Trigonal HfWCGe from first principles

This crystal was built from HfMoCSi (R3m; itself made from TaC by substitution) by replacing Mo by W, then replacing Si by Ge.

Structure relaxed by PBEsol in a DFT program. Relaxed separately: the machine-learned potential MACE-MPA-0.

Computing times, on virtual CPUs of a shared Intel Xeon (Granite Rapids) server
Method | k-points | One run
PBEsol | 13×13×13 | 2.1 min on 2 CPUs
MACE-MPA-0 | n/a | under 1 s on 1 CPU
One run is the wall time to compute the 4-atom cell from scratch, at fixed geometry with those k-points, plus any analysis of its bands, orbitals and charges, which differs between methods.

The density of states is a broadened average over interpolated bands, and can be 20% or more from the value at the Fermi level itself. The formation energy's elemental references include diamond-cubic C. The Fermi velocity is from interpolated bands, which at times puts it 10 to 20% too low.

The crystal is trigonal (R3m). Its primitive cell in extended XYZ format, in Å:
4
Lattice="-2.7832 -1.6069 0 2.7832 -1.6069 0 0.9277 1.6069 6.4138" pbc="T T T"
C 0 0 4.917
Ge 0.928 -1.607 1.48
W 0.928 -1.607 5.969
Hf 1.855 0 3.669

Formation energy (eV/atom): PBEsol gives −0.371, MACE-MPA-0 gives −0.387
Volume per atom (Å³): PBEsol gives 14.34, MACE-MPA-0 gives 14.56
Bulk modulus (GPa): MACE-MPA-0 gives 162
Density of states at E_F (states/eV per atom): PBEsol gives 0.38
Mean Fermi velocity (10⁵ m/s): PBEsol gives 4.3

It has no band gap in PBEsol, and the states at the Fermi level are mainly W d and Hf d.

At 0 K, MACE-MPA-0 finds no imaginary vibration in a supercell of 16 atoms.